Crystal record: TlRhCrO6 (P312)

This crystal was modelled from TlIrCrO6 (P312) by replacing Ir by Rh.

Structure relaxed by r2SCAN in the program VASP. Also run on that structure: rSCAN (VASP). Relaxed separately: PBEsol (Quantum ESPRESSO) and the machine-learned potential SevenNet-0.

Computing times, on virtual CPUs of a shared Intel Xeon server
Method | k-points | One run
r2SCAN (VASP) | 7×7×7 | not given
r2SCAN (GPAW) | 7×7×7 | 7.5 min on 8 CPUs
PBEsol (Quantum ESPRESSO) | 7×7×7 | not given
rSCAN (VASP) | 7×7×7 | not given
SevenNet-0 | n/a | under 1 s on 1 CPU
One run is the wall time to compute the 9-atom cell from scratch, at fixed geometry with those k-points, plus any analysis of its bands, orbitals and charges, which differs between methods.

r2SCAN tends to overstate a metal's moments. r2SCAN often misses the gap of magnetic compounds like this one. The density of states is a broadened average over interpolated bands, and can be 20% or more from the value at the Fermi level itself. The spins were started parallel, and another order may lie lower. A review of the runs doubts the density of states and spin moment per atom from rSCAN (VASP), as the run may have ended in a false, metastable or unconverged electronic or spin state.

The crystal is trigonal, P312 (No. 149), with a = 5.078 Å, c = 4.687 Å. Its sites are O 6l (0.0080, 0.6346, 0.276); Cr 1d (1/3, 2/3, 1/2); Rh 1f (2/3, 1/3, 1/2); Tl 1a (0, 0, 0).

Property | Method and value
Formation energy (eV/atom) | PBEsol gives −1.123
Spin moment per atom (μB) | PBEsol gives 0.00, rSCAN gives 0.06
Volume per atom (Å³) | PBEsol gives 11.54, SevenNet-0 gives 12.10
Density of states at E_F (states/eV per atom) | PBEsol gives 0.50, rSCAN gives 0.61

The hybrid HSE06 in the program VASP has no result, as it failed a test of convergence. PBEsol+DMFT in the program w2dynamics has no result, as it moved more charge than its fixed density allows.

At 0 K, SevenNet-0 finds almost no stiffness against one strain.